Relaxed structures: SiO2

Films of SiO2 with (110) faces were cut to different thicknesses. Each has the bulk's composition, and bare surfaces. The in-plane lattice was held at the bulk's, and all atoms relaxed.

SiO2 (C2221), relaxed in PBEsol (GPAW):
{"group": "C222_1", "cell": {"a": 4.971, "b": 8.843, "c": 8.324}, "sites": [["O", "4a", 0.1943, 0.5, 0.5], ["O", "4b", 0, 0.3468, 0.25], ["O", "8c", 0.1704, 0.2864, 0.9525], ["Si", "8c", 0.086, 0.3362, 0.4372]]}

The (110) surface of SiO2 (C2221), 13.1 Å film, relaxed in PBEsol (GPAW):
36
Lattice="8.3145 0 0 0 5.0742 0 0 0 25.1187" pbc="T T F"
O 7.552 3.54 7.165
O 4.383 4.829 7.408
O 1.984 3.569 7.843
Si 0.339 3.221 8.199
Si 3.494 3.718 8.244
Si 4.828 0.791 8.603
O 4.233 2.299 8.566
O 0.52 1.658 8.792
O 6.311 0.732 9.146
Si 7.901 0.598 9.569
O 0.184 4.162 9.611
O 3.792 4.831 9.688
O 7.886 1.002 11.19
Si 3.643 5.068 11.385
O 4.625 1.278 11.563
O 2.107 0.284 11.784
O 4.242 3.78 12.128
Si 0.571 0.444 12.328
Si 4.728 2.375 12.79
O 0.084 4.113 12.991
O 6.264 2.535 13.335
O 0.468 1.541 13.556
Si 7.8 2.826 13.734
O 3.729 1.817 13.929
O 7.949 3.062 15.431
Si 3.743 2.222 15.55
O 4.341 3.732 15.508
O 2.154 2.087 15.973
O 4.677 1.161 16.327
Si 0.671 2.028 16.516
O 0.076 0.52 16.552
Si 7.651 4.175 16.874
Si 4.496 4.672 16.92
O 6.141 4.324 17.276
O 0.226 3.065 17.711
O 3.395 4.354 17.954
